Relaxed structures: PdNi5

Films of PdNi5 with (100) faces were cut to different thicknesses. Each has the bulk's composition, and bare surfaces. Indices refer to the conventional cell of the ordered crystal (C2/m). On the cubic axes of the simpler crystal in which Ni and Pd aren't told apart, (100) is of the type {110}. The in-plane lattice was held at the bulk's, and all atoms relaxed.

The (100) surface of PdNi5 (C2/m), 3.8 Å film, spin-polarized, relaxed in PBEsol:
6
Lattice="2.5385 0 0 0 7.0162 0 0 0 15.5539" pbc="T T F"
Ni 0 3.663 6.621
Ni 0 6.916 6.621
Pd 1.269 1.781 7.777
Ni 1.269 5.29 7.777
Ni 0 3.663 8.933
Ni 0 6.916 8.933

The (100) surface of PdNi5 (C2/m), 7.5 Å film, spin-polarized, relaxed in PBEsol:
12
Lattice="2.5385 0 0 0 7.0162 0 0 0 19.319" pbc="T T F"
Ni 0 3.812 6.642
Ni 0 6.813 6.671
Pd 1.269 1.8 7.572
Ni 1.269 5.309 7.934
Ni 0 3.552 9.021
Ni 0 0.046 9.071
Ni 1.269 1.791 10.248
Ni 1.269 5.3 10.298
Ni 0 3.543 11.385
Pd 0 0.036 11.747
Ni 1.269 2.039 12.648
Ni 1.269 5.04 12.677

The (100) surface of PdNi5 (C2/m), 11.3 Å film, spin-polarized, relaxed in PBEsol:
18
Lattice="2.5385 0 0 0 7.0162 0 0 0 23.0841" pbc="T T F"
Ni 0 6.81 6.647
Ni 0 3.833 6.653
Pd 1.269 1.815 7.547
Ni 1.269 5.322 7.944
Ni 0 0.068 9.036
Ni 0 3.56 9.06
Ni 1.269 1.874 10.245
Ni 1.269 5.244 10.311
Pd 0 0.055 11.542
Ni 0 3.563 11.542
Ni 1.269 1.881 12.773
Ni 1.269 5.252 12.839
Ni 0 0.042 14.048
Ni 0 3.566 14.024
Ni 1.269 1.803 15.14
Pd 1.269 5.311 15.537
Ni 0 0.316 16.437
Ni 0 3.292 16.431

The (100) surface of PdNi5 (C2/m), 15.1 Å film, spin-polarized, relaxed in PBEsol:
24
Lattice="2.5385 0 0 0 7.0162 0 0 0 26.8492" pbc="T T F"
Ni 0 3.824 6.647
Ni 0 6.823 6.642
Pd 1.269 1.817 7.555
Ni 1.269 5.323 7.924
Ni 0 0.064 9.032
Ni 0 3.566 9.058
Ni 1.269 1.877 10.247
Ni 1.269 5.249 10.3
Pd 0 0.069 11.537
Ni 0 3.552 11.536
Ni 1.269 1.881 12.819
Ni 1.269 5.249 12.797
Ni 0 3.518 14.03
Ni 0 0.15 14.053
Ni 1.269 1.847 15.313
Pd 1.269 5.33 15.313
Ni 0 0.15 16.549
Ni 0 3.522 16.602
Ni 1.269 1.832 17.791
Ni 1.269 5.335 17.817
Ni 0 0.076 18.925
Pd 0 3.582 19.295
Ni 1.269 1.575 20.202
Ni 1.269 5.592 20.207
